In8Te3Se2S3 (P4mm)

The starting structure is that of InTe (Pm-3m), with 1/4 of the Te replaced by Se and 3/8 of the Te replaced by S in one ordered arrangement.

Method
The geometry is from PBE (VASP, 450 eV cutoff) under symmetry constraints. Values from the machine-learned potential SevenNet-0 follow a separate relaxation.

Computing times, on virtual CPUs of a shared server
Method | k-points | One run
PBE (VASP) | 8×8×1 | 5 min on 2 CPUs
SevenNet-0 | n/a | under 1 s on 1 CPU
One run is the wall time to compute the 16-atom cell from scratch, at fixed geometry with those k-points, plus any analysis of its bands, orbitals and charges, which differs between methods.

A machine-learned potential finds that this structure, once disturbed, distorts and gains at least 199 meV per atom. The density of states is a broadened average over interpolated bands, and can be 20% or more from the value at the Fermi level itself. The formation energy's elemental references include the S8 molecule.

Properties
Formation energy (eV/atom): PBE gives −0.122, SevenNet-0 gives −0.182
Volume per atom (Å³): PBE gives 25.37, SevenNet-0 gives 27.36
Density of states within 0.4 eV of E_F (states/eV per atom): PBE gives 0.45

It has no band gap in PBE, and the states at the Fermi level are mainly Te p and In s.

Stability
At 0 K, SevenNet-0 finds it unstable, with imaginary vibration at the zone centre (down to 69i cm⁻¹).

Structure
Tetragonal, P4mm (No. 99), with a = 3.623 Å, c = 30.933 Å
S 1b (1/2, 1/2, 0.0688), 1b (1/2, 1/2, 0.3123), 1b (1/2, 1/2, 0.5588)
Se 1b (1/2, 1/2, 0.8136), 1b (1/2, 1/2, 0.9341)
In 1a (0, 0, 0.9952), 1a (0, 0, 0.1081), 1a (0, 0, 0.2566), 1a (0, 0, 0.3647), 1a (0, 0, 0.5101), 1a (0, 0, 0.6181), 1a (0, 0, 0.7638), 1a (0, 0, 0.8813)
Te 1b (1/2, 1/2, 0.1861), 1b (1/2, 1/2, 0.4373), 1b (1/2, 1/2, 0.6912)